Relaxed structures: MnSeTe

In MnSeTe, every Mn atom was replaced by V, Mo or Hf. Each began in the structure of MnSeTe, and the atoms and the lattice relaxed within its symmetry.

MnSeTe (P3m1), spin-polarized, relaxed in r2SCAN+rVV10 (our DFT code):
{"group": "P3m1", "cell": {"a": 3.738, "c": 5.82}, "sites": [["Mn", "1a", 0, 0, 0.0001], ["Se", "1c", "2/3", "1/3", 0.7794], ["Te", "1b", "1/3", "2/3", 0.2783]]}

MnSeTe (P3m1), spin-polarized, relaxed in rVV10 (our DFT code):
{"group": "P3m1", "cell": {"a": 3.748, "c": 5.884}, "sites": [["Mn", "1a", 0, 0, 0.9998], ["Se", "1c", "2/3", "1/3", 0.7794], ["Te", "1b", "1/3", "2/3", 0.2785]]}

MnSeTe (P3m1), spin-polarized, relaxed in LDA (VASP) (doubtful):
{"group": "P3m1", "cell": {"a": 3.484, "c": 5.777}, "sites": [["Mn", "1a", 0, 0, 0.9991], ["Se", "1c", "2/3", "1/3", 0.7746], ["Te", "1b", "1/3", "2/3", 0.284]]}

VSeTe (P3m1), spin-polarized, relaxed in r2SCAN+rVV10 (our DFT code):
{"group": "P3m1", "cell": {"a": 3.554, "c": 6.401}, "sites": [["Se", "1c", "2/3", "1/3", 0.7795], ["Te", "1b", "1/3", "2/3", 0.2809], ["V", "1a", 0, 0, 0.9972]]}

VSeTe (P3m1), spin-polarized, relaxed in rVV10 (our DFT code):
{"group": "P3m1", "cell": {"a": 3.595, "c": 6.391}, "sites": [["Se", "1c", "2/3", "1/3", 0.7764], ["Te", "1b", "1/3", "2/3", 0.2833], ["V", "1a", 0, 0, 0.998]]}

VSeTe (P3m1), spin-polarized, relaxed in LDA (VASP) (doubtful):
{"group": "P3m1", "cell": {"a": 3.402, "c": 6.168}, "sites": [["Se", "1c", "2/3", "1/3", 0.7661], ["Te", "1b", "1/3", "2/3", 0.291], ["V", "1a", 0, 0, 0.0005]]}

MoSeTe (P3m1), unstable to distortion according to a learned potential, relaxed in r2SCAN+rVV10 (our DFT code):
{"group": "P3m1", "cell": {"a": 3.404, "c": 6.878}, "sites": [["Mo", "1a", 0, 0, 0.0037], ["Se", "1c", "2/3", "1/3", 0.7709], ["Te", "1b", "1/3", "2/3", 0.2831]]}

MoSeTe (P3m1), unstable to distortion according to a learned potential, relaxed in LDA (VASP):
{"group": "P3m1", "cell": {"a": 3.33, "c": 6.784}, "sites": [["Mo", "1a", 0, 0, 0.0034], ["Se", "1c", "2/3", "1/3", 0.7652], ["Te", "1b", "1/3", "2/3", 0.2891]]}

HfSeTe (P3m1), relaxed in r2SCAN+rVV10 (our DFT code):
{"group": "P3m1", "cell": {"a": 3.863, "c": 6.511}, "sites": [["Hf", "1a", 0, 0, 0.0007], ["Se", "1c", "2/3", "1/3", 0.7756], ["Te", "1b", "1/3", "2/3", 0.2814]]}

HfSeTe (P3m1), relaxed in LDA (VASP):
{"group": "P3m1", "cell": {"a": 3.742, "c": 6.323}, "sites": [["Hf", "1a", 0, 0, 0.9997], ["Se", "1c", "2/3", "1/3", 0.7634], ["Te", "1b", "1/3", "2/3", 0.2946]]}

MoSeTe (P3m1), held on the lattice of MnSeTe, relaxed in r2SCAN+rVV10 (our DFT code):
{"group": "P3m1", "cell": {"a": 3.738, "c": 5.822}, "sites": [["Mo", "1a", 0, 0, 0.0009], ["Se", "1c", "2/3", "1/3", 0.7587], ["Te", "1b", "1/3", "2/3", 0.2981]]}

MoSeTe (P3m1), held on the lattice of MnSeTe, relaxed in rVV10 (our DFT code):
{"group": "P3m1", "cell": {"a": 3.748, "c": 5.884}, "sites": [["Mo", "1a", 0, 0, 0.0013], ["Se", "1c", "2/3", "1/3", 0.7542], ["Te", "1b", "1/3", "2/3", 0.3021]]}

MoSeTe (P3m1), held on the lattice of MnSeTe, relaxed in LDA (VASP):
{"group": "P3m1", "cell": {"a": 3.484, "c": 5.782}, "sites": [["Mo", "1a", 0, 0, 0.0024], ["Se", "1c", "2/3", "1/3", 0.7412], ["Te", "1b", "1/3", "2/3", 0.3141]]}
